Relaxed structures: SiGe

In SiGe, every Ge atom was replaced by C or Sn. Each began in the structure of SiGe, and the atoms and the lattice relaxed within its symmetry.

SiGe (Imm2), relaxed in PBEsol (VASP):
{"group": "Imm2", "cell": {"a": 3.917, "b": 6.775, "c": 6.781}, "sites": [["Ge", "4d", 0, 0.3167, 0.1786], ["Si", "4d", 0, 0.3252, 0.8214]]}

SiGe (Imm2), relaxed in LDA (ABINIT):
{"group": "Imm2", "cell": {"a": 3.885, "b": 6.717, "c": 6.723}, "sites": [["Ge", "4d", 0, 0.1833, 0.1787], ["Si", "4d", 0, 0.175, 0.8213]]}

SiC (Imm2), relaxed in PBEsol (VASP):
{"group": "Imm2", "cell": {"a": 3.067, "b": 5.645, "c": 5.203}, "sites": [["C", "4d", 0, 0.1418, 0.1846], ["Si", "4d", 0, 0.2074, 0.8154]]}

SiC (Imm2), relaxed in LDA (ABINIT):
{"group": "Imm2", "cell": {"a": 3.043, "b": 5.611, "c": 5.16}, "sites": [["C", "4d", 0, 0.3582, 0.1847], ["Si", "4d", 0, 0.2926, 0.8153]]}

SiSn (Imm2), relaxed in PBEsol (VASP):
{"group": "Imm2", "cell": {"a": 4.237, "b": 7.328, "c": 7.3}, "sites": [["Si", "4d", 0, 0.3385, 0.8211], ["Sn", "4d", 0, 0.3058, 0.1789]]}

SiSn (Imm2), relaxed in LDA (ABINIT):
{"group": "Imm2", "cell": {"a": 4.204, "b": 7.261, "c": 7.243}, "sites": [["Si", "4d", 0, 0.1618, 0.8212], ["Sn", "4d", 0, 0.1942, 0.1788]]}

SiSn (Imm2), relaxed in PBE (CP2K):
{"group": "Imm2", "cell": {"a": 4.304, "b": 7.444, "c": 7.418}, "sites": [["Si", "4d", 0, 0.1601, 0.8211], ["Sn", "4d", 0, 0.1946, 0.1789]]}
